Orthorhombic YSc4AlN6 from first principles

The starting structure is that of ScN (Fm-3m), with 1/6 of the Sc replaced by Al and 1/6 of the Sc replaced by Y in one ordered arrangement.

Method
Our DFT code relaxed the cell in HSE06, with our DFT code's soft PAW datasets, plane waves to 420 eV, Gaussian smearing of 0.02 eV. A copy was also relaxed with r2SCAN (our DFT code) and the machine-learned potential PET-OMAD-S+D3(BJ).

Computing times, on virtual CPUs of a shared AMD EPYC server
Method | k-points | One run
HSE06 (our DFT code) | 8×6×3 | 75 s on 2 CPUs
HSE06 (VASP) | 5×4×2 | not given
r2SCAN (our DFT code) | 8×6×3 | 37 s on 1 CPU
LAK (VASP) | 8×6×3 | not given
HISS (our DFT code) | 5×3×2 | 44 s on 1 CPU
PET-OMAD-S+D3(BJ) | n/a | under 1 s on 1 CPU
One run is the wall time to compute the 12-atom cell from scratch, at fixed geometry with those k-points, plus any analysis of its bands, orbitals and charges, which differs between methods. Semilocal runs correct the energies, forces and stresses of HSE06 (VASP) for a coarse k-mesh, and a single run's time leaves them out.

Structure
The crystal is orthorhombic (Pmmm). Its primitive cell in JSON:
{"lattice_angstrom": [[3.164, 0.0, 0.0], [0.0, 4.5421, 0.0], [0.0, 0.0, 9.5281]], "species": ["N", "N", "N", "N", "N", "N", "Al", "Sc", "Sc", "Sc", "Sc", "Y"], "fractional": [[0.0, 0.5, 0.0], [0.5, 0.0, 0.1808], [0.0, 0.5, 0.348], [0.5, 0.0, 0.5], [0.0, 0.5, 0.652], [0.5, 0.0, 0.8192], [0.5, 0.5, 0.5], [0.5, 0.5, 0.1784], [0.0, 0.0, 0.3429], [0.0, 0.0, 0.6571], [0.5, 0.5, 0.8216], [0.0, 0.0, 0.0]]}

Stability
At 0 K, PBEsol in our DFT code finds it unstable, with imaginary vibration at the zone centre (down to 142i cm⁻¹).

Properties
Method | Band gap (eV) | Formation energy (eV/atom) | Volume per atom (Å³) | Bulk modulus (GPa)
HSE06 | 1.16 | −1.804 | 11.41 | n/a
r2SCAN | 0.55 | −1.909 | 11.49 | n/a
PET-OMAD-S+D3(BJ) | n/a | −1.964 | 11.00 | 204

In HSE06 the gap is nearly direct; the valence edge is mainly N p. The hybrid HISS in our DFT code disagrees on the band gap, giving 1.73 eV. Local-orbital LDA in the program CP2K disagrees on the band gap, giving 0.00 eV.